Relaxed structures: Pb5SnSSe5

In Pb5SnSSe5, one Pb atom in 15 (site 4 of 5) was replaced by Sb or Bi. All runs used one cell of 36 atoms, in which the atoms and the lattice relaxed.

Pb5SnSSe5 (P1), relaxed in r2SCAN (our DFT code):
36
Lattice="-2.0378 4.3057 8.4502 -7.4383 2.1678 -8.4101 -9.5044 -6.5142 0.0699" pbc="T T T"
Pb -10.895 0.001 -7.018
Se -8.027 -0.028 -6.25
Pb -14.411 -2.161 -5.672
Se -11.533 -2.189 -4.838
Pb -8.414 2.168 -4.228
Se -5.519 2.15 -3.461
Se -15.014 -0.035 -3.401
Pb -11.926 -0.012 -2.753
Pb -11.935 -4.341 -2.743
Se -9.028 -4.368 -1.912
Se -9.019 -0.039 -1.922
Se -9.009 4.291 -1.932
Pb -5.922 0.01 -1.393
Pb -15.417 -2.175 -1.333
Se -3.03 -0.015 -0.655
Se -12.525 -2.2 -0.595
Se -12.516 2.13 -0.605
Sn -9.318 -2.161 0.025
Sn -9.308 2.168 0.015
Sn -18.803 -0.017 0.075
S -6.667 -2.191 0.764
S -16.153 -0.047 0.814
S -6.658 2.138 0.754
Pb -12.942 -0.022 1.442
Pb -3.447 2.163 1.382
Se -10.084 -4.381 2.22
Se -10.075 -0.052 2.21
Pb -6.963 0 2.728
Pb -6.954 4.329 2.719
Se -13.581 -2.213 3.622
Se -4.086 -0.028 3.562
Pb -10.471 -2.185 4.242
Pb -10.461 2.144 4.232
Se -7.566 2.126 4.999
Pb -4.478 2.149 5.647
Pb -7.969 -0.013 7.067

Sb substituting for Pb (site 4 of 5) in Pb5SnSSe5 (P1), 1 in 15, relaxed in r2SCAN (our DFT code):
36
Lattice="-2.0345 4.2856 8.455 -7.4143 2.1634 -8.415 -9.4747 -6.4865 0.0745" pbc="T T T"
Pb -10.883 0.002 -7.001
Se -7.981 -0.014 -6.24
Pb -14.352 -2.177 -5.665
Se -11.482 -2.167 -4.853
Pb -8.396 2.14 -4.196
Se -15.122 -0.019 -3.507
Se -5.482 2.149 -3.488
Pb -11.902 -4.335 -2.725
Pb -11.89 -0.006 -2.732
Se -9.024 0.001 -1.973
Se -8.965 -4.376 -1.936
Se -8.985 4.276 -1.855
Pb -5.901 0.005 -1.367
Pb -15.38 -2.194 -1.293
Se -3.006 -0.002 -0.666
Se -12.46 -2.18 -0.614
Se -12.432 2.126 -0.608
Sn -9.29 -2.202 0.002
Sn -9.311 2.187 0.044
Sn -18.734 -0.047 0.059
S -6.607 -2.193 0.719
S -6.582 2.161 0.711
S -16.065 -0.05 0.784
Pb -3.521 2.173 1.393
Pb -12.984 -0.042 1.452
Se -10.067 -4.197 2.305
Se -10.063 -0.19 2.309
Pb -6.929 0.014 2.736
Pb -6.925 4.307 2.764
Se -4.061 -0.016 3.55
Se -13.476 -2.198 3.619
Sb -10.362 -2.18 4.138
Pb -10.454 2.137 4.276
Se -7.528 2.118 4.973
Pb -4.5 2.145 5.665
Pb -7.963 0.006 7.115

Sb substituting for Pb (site 4 of 5) in Pb5SnSSe5 (P1), 1 in 15, relaxed in PBEsol (our DFT code):
36
Lattice="-1.9567 4.237 8.3144 -7.3185 2.1384 -8.32 -9.2968 -6.4072 0.0259" pbc="T T T"
Pb -10.809 0.003 -6.944
Pb -14.175 -2.144 -5.606
Se -11.258 -2.136 -4.846
Pb -8.304 -2.128 -4.152
Pb -8.289 2.133 -4.155
Se -14.79 -0.013 -3.489
Se -5.369 2.123 -3.461
Pb -11.742 -0.012 -2.763
Pb -11.73 -4.27 -2.741
Se -8.825 -0.008 -2.024
Se -8.774 4.303 -2.015
Pb -15.137 -2.153 -1.299
Pb -5.854 -0.008 -1.322
Se -12.141 -2.15 -0.657
Se -2.87 -0.001 -0.667
Se -12.135 2.104 -0.661
Sn -9.224 -2.148 0.025
Sn -18.497 -0.033 0.023
Sn -9.209 2.138 0.01
S -6.41 -2.149 0.695
S -15.713 -0.035 0.698
S -6.422 2.126 0.677
Pb -12.786 -0.024 1.371
Pb -3.489 2.122 1.356
Se -9.752 4.234 2.046
Se -9.839 -4.184 2.139
Se -9.816 -0.139 2.093
Pb -6.838 -0.005 2.705
Pb -6.821 4.249 2.711
Se -13.09 -2.166 3.516
Se -3.922 -0.018 3.47
Sb -10.253 -2.141 4.146
Se -7.343 2.107 4.858
Pb -4.406 2.108 5.557
Se -10.719 -0.136 6.228
Pb -7.813 -0.018 7.014

Sb substituting for Pb (site 4 of 5) in Pb5SnSSe5 (P1), 1 in 15, relaxed in HSE06 (VASP):
36
Lattice="-2.0344 4.2923 8.4185 -7.3776 2.146 -8.3594 -9.4573 -6.5041 0.082" pbc="T T T"
Pb -10.849 -0.018 -6.949
Se -7.929 -0.005 -6.225
Pb -14.314 -2.217 -5.605
Se -11.442 -2.185 -4.82
Pb -8.372 2.122 -4.159
Se -15.084 -0.029 -3.478
Se -5.447 2.146 -3.463
Pb -11.872 -4.359 -2.696
Pb -11.853 -0.031 -2.701
Se -8.998 -0.007 -1.966
Se -8.925 -4.37 -1.946
Se -8.941 4.285 -1.861
Pb -5.89 -0.014 -1.342
Pb -15.353 -2.243 -1.248
Se -2.996 -0.004 -0.664
Se -12.412 -2.195 -0.598
Se -12.367 2.108 -0.583
Sn -9.283 -2.218 0.02
Sn -18.689 -0.101 0.093
Sn -9.316 2.156 0.065
S -6.577 -2.195 0.721
S -6.537 2.167 0.715
S -16.023 -0.067 0.806
Pb -3.526 2.17 1.399
Pb -12.94 -0.067 1.47
Se -10.045 -4.189 2.312
Se -10.024 -0.193 2.302
Pb -6.934 -0.011 2.741
Pb -6.906 4.281 2.775
Se -4.045 -0.015 3.533
Se -13.426 -2.215 3.62
Sb -10.347 -2.208 4.155
Pb -10.427 2.108 4.269
Se -7.51 2.119 4.96
Pb -4.494 2.14 5.647
Pb -7.97 -0.01 7.103

Bi substituting for Pb (site 4 of 5) in Pb5SnSSe5 (P1), 1 in 15, relaxed in r2SCAN (our DFT code):
36
Lattice="-1.9833 4.2986 8.4356 -7.4422 2.1639 -8.4442 -9.4533 -6.503 0.0205" pbc="T T T"
Pb -10.907 -0.005 -7.039
Pb -14.381 -2.184 -5.682
Se -11.473 -2.175 -4.931
Pb -8.426 -2.148 -4.2
Pb -8.404 2.148 -4.22
Se -15.026 -0.024 -3.543
Se -5.486 2.145 -3.525
Pb -11.913 -4.337 -2.773
Pb -11.877 -0.017 -2.782
Se -8.981 -0.011 -2.082
Se -8.949 4.356 -2.057
Pb -5.924 -0.004 -1.353
Pb -15.367 -2.198 -1.33
Se -12.434 -2.185 -0.69
Se -3.001 -0.007 -0.698
Se -12.423 2.13 -0.693
Sn -18.715 -0.049 -0.009
Sn -9.283 2.155 0.032
Sn -9.297 -2.148 0.077
S -6.598 -2.18 0.696
S -16.033 -0.05 0.686
S -6.589 2.151 0.676
Pb -12.925 -0.027 1.385
Pb -3.463 2.155 1.382
Se -10.003 -4.268 2.132
Se -9.971 -0.099 2.064
Se -9.94 4.265 2.092
Pb -6.916 0.001 2.763
Pb -6.926 4.31 2.754
Se -13.384 -2.203 3.543
Se -4.011 -0.021 3.508
Bi -10.413 -2.19 4.24
Se -7.487 2.133 4.923
Pb -4.465 2.137 5.65
Se -10.933 -0.149 6.338
Pb -7.926 -0.008 7.105

Bi substituting for Pb (site 4 of 5) in Pb5SnSSe5 (P1), 1 in 15, relaxed in PBEsol (our DFT code):
36
Lattice="-1.9606 4.2423 8.3317 -7.3322 2.1427 -8.338 -9.3095 -6.4093 0.0243" pbc="T T T"
Pb -10.836 0.005 -6.961
Pb -14.192 -2.147 -5.616
Se -11.273 -2.133 -4.86
Pb -8.319 -2.127 -4.156
Pb -8.303 2.125 -4.171
Se -14.758 -0.007 -3.48
Se -5.381 2.13 -3.47
Pb -11.74 -0.009 -2.762
Pb -11.758 -4.266 -2.746
Se -8.821 -0.001 -2.032
Se -8.788 4.311 -2.039
Pb -15.156 -2.157 -1.295
Pb -5.859 -0.009 -1.323
Se -12.161 -2.144 -0.66
Se -2.871 -0.001 -0.674
Se -12.158 2.114 -0.666
Sn -9.239 -2.133 0.036
Sn -18.532 -0.036 0.028
Sn -9.227 2.121 0.02
S -6.421 -2.144 0.696
S -15.734 -0.025 0.697
S -6.432 2.128 0.68
Pb -12.812 -0.016 1.372
Pb -3.497 2.119 1.357
Se -9.819 -0.072 2.047
Se -9.78 4.24 2.038
Se -9.842 -4.218 2.099
Pb -6.845 -0.006 2.717
Pb -6.857 4.25 2.713
Se -13.157 -2.161 3.509
Se -3.926 -0.015 3.473
Bi -10.278 -2.154 4.184
Se -7.355 2.113 4.867
Pb -4.425 2.105 5.569
Se -10.746 -0.093 6.271
Pb -7.825 -0.017 7.035

Bi substituting for Pb (site 4 of 5) in Pb5SnSSe5 (P1), 1 in 15, relaxed in HSE06 (VASP):
36
Lattice="-1.9923 4.2929 8.421 -7.3986 2.153 -8.4074 -9.4267 -6.498 0.0387" pbc="T T T"
Pb -10.908 -0.014 -7.005
Pb -14.336 -2.19 -5.639
Se -11.417 -2.179 -4.894
Pb -8.399 -2.159 -4.174
Pb -8.378 2.134 -4.196
Se -14.958 -0.024 -3.51
Se -5.446 2.145 -3.501
Pb -11.848 -0.024 -2.754
Pb -11.882 -4.343 -2.745
Se -8.944 -0.023 -2.058
Se -8.893 4.354 -2.04
Pb -15.332 -2.216 -1.286
Pb -5.912 -0.016 -1.334
Se -12.344 -2.187 -0.653
Se -2.969 -0.007 -0.685
Se -12.349 2.116 -0.656
Sn -18.676 -0.075 0.043
Sn -9.281 2.138 0.05
Sn -9.327 -2.153 0.081
S -6.524 -2.176 0.712
S -15.964 -0.055 0.721
S -6.538 2.157 0.684
Pb -12.906 -0.033 1.416
Pb -3.479 2.145 1.391
Se -9.937 -0.099 2.08
Se -9.888 4.274 2.095
Se -9.977 -4.261 2.157
Pb -6.915 -0.021 2.766
Pb -6.926 4.287 2.765
Se -3.993 -0.019 3.511
Se -13.323 -2.208 3.572
Bi -10.4 -2.191 4.251
Se -7.459 2.13 4.927
Pb -4.471 2.13 5.649
Se -10.892 -0.133 6.328
Pb -7.928 -0.02 7.11
